Relaxed structures: SbSBr

In SbSBr, one S atom in 8 was replaced by P, Cl or As. All runs used one cell of 24 atoms, in which the atoms and the lattice relaxed.

P substituting for S in SbSBr (Pnma), 1 in 8, spin-polarized, relaxed in PBE+D3(BJ) (VASP):
24
Lattice="0 -7.8271 0 8.2402 0 -0.0136 -0.0163 3.9135 9.66" pbc="T T T"
S 1.38 -4.904 0.496
S 1.38 -0.966 0.496
Sb 7.23 -4.868 1.219
Sb 7.23 -1.002 1.219
Br 4.235 -6.849 1.653
Br 4.234 -2.935 1.665
Br 0.112 -2.935 3.164
Br 0.165 0.978 3.224
Sb 3.079 -4.901 3.524
Sb 3.079 -0.969 3.524
S 5.467 -4.908 4.344
S 5.467 -0.962 4.344
S 2.759 -2.935 5.294
S 2.741 0.978 5.302
Sb 5.14 -2.935 6.102
Sb 5.118 0.978 6.135
Br 8.106 -4.872 6.519
Br 8.106 -0.998 6.519
Br 3.984 -1.005 7.975
Br 3.984 2.962 7.975
Sb 1.043 -2.935 8.35
Sb 0.994 0.978 8.424
P 6.768 0.978 9.122
S 6.885 -2.935 9.167
